Relaxed structures: CdO

Films of CdO with (11-20) faces were cut to different thicknesses. Each has the bulk's composition, and bare surfaces. The in-plane lattice was held at the bulk's, and all atoms relaxed.

The (11-20) surface of CdO (P63mc), 3.6 Å film, relaxed in r2SCAN (VASP):
8
Lattice="5.6605 0 0 0 6.3495 0 0 0 14.8189" pbc="T T F"
O 3.877 1.587 6.794
O 1.046 4.762 6.794
Cd 2.461 0 7.409
Cd 5.292 0 7.409
Cd 2.461 3.175 7.409
Cd 5.292 3.175 7.409
O 1.046 1.587 8.025
O 3.877 4.762 8.025

The (11-20) surface of CdO (P63mc), 3.6 Å film, relaxed in PBEsol (GPAW):
8
Lattice="5.654 0 0 0 6.2709 0 0 0 14.8189" pbc="T T F"
O 3.872 1.568 6.803
O 1.045 4.703 6.803
Cd 2.459 0 7.41
Cd 5.286 0 7.41
Cd 2.459 3.136 7.409
Cd 5.286 3.135 7.409
O 1.045 1.568 8.016
O 3.872 4.703 8.016

The (11-20) surface of CdO (P63mc), 5.5 Å film, relaxed in r2SCAN (VASP):
12
Lattice="5.6605 0 0 0 6.3495 0 0 0 16.6377" pbc="T T F"
O 3.514 1.134 6.474
O 0.683 5.216 6.474
Cd 5.602 0.843 6.664
Cd 2.772 5.506 6.664
O 0.695 2.067 8.319
Cd 2.918 2.175 8.319
Cd 0.088 4.174 8.319
O 3.526 4.283 8.319
Cd 5.602 0.843 9.973
Cd 2.772 5.506 9.973
O 3.514 1.134 10.164
O 0.683 5.216 10.164

The (11-20) surface of CdO (P63mc), 5.5 Å film, relaxed in PBEsol (GPAW):
12
Lattice="5.654 0 0 0 6.2709 0 0 0 16.6377" pbc="T T F"
O 3.529 1.162 6.489
O 0.702 5.109 6.489
Cd 5.566 0.769 6.71
Cd 2.739 5.502 6.71
O 0.718 2.003 8.319
Cd 2.912 2.189 8.319
Cd 0.085 4.082 8.319
O 3.545 4.268 8.319
Cd 5.566 0.769 9.928
Cd 2.739 5.502 9.928
O 3.529 1.162 10.149
O 0.702 5.109 10.149

The (11-20) surface of CdO (P63mc), 7.3 Å film, relaxed in r2SCAN (VASP):
16
Lattice="5.6605 0 0 0 6.3495 0 0 0 18.4566" pbc="T T F"
O 3.511 1.119 6.445
O 0.681 5.23 6.445
Cd 5.596 0.845 6.718
Cd 2.766 5.505 6.718
Cd 2.894 2.168 8.24
Cd 0.064 4.181 8.24
O 0.674 2.078 8.346
O 3.505 4.272 8.346
O 3.505 1.097 10.11
O 0.674 5.252 10.11
Cd 0.064 1.006 10.216
Cd 2.894 5.343 10.216
Cd 2.766 2.33 11.738
Cd 5.596 4.02 11.738
O 0.681 2.056 12.012
O 3.511 4.294 12.012

The (11-20) surface of CdO (P63mc), 7.3 Å film, relaxed in PBEsol (GPAW):
16
Lattice="5.654 0 0 0 6.2709 0 0 0 18.4566" pbc="T T F"
O 3.521 1.133 6.467
O 0.694 5.138 6.467
Cd 5.561 0.785 6.785
Cd 2.734 5.485 6.785
Cd 2.886 2.165 8.245
Cd 0.059 4.106 8.245
O 0.693 2.031 8.361
O 3.52 4.24 8.361
O 3.52 1.104 10.096
O 0.693 5.167 10.096
Cd 0.059 0.97 10.211
Cd 2.886 5.301 10.211
Cd 2.734 2.35 11.671
Cd 5.561 3.921 11.671
O 0.694 2.003 11.989
O 3.521 4.268 11.989
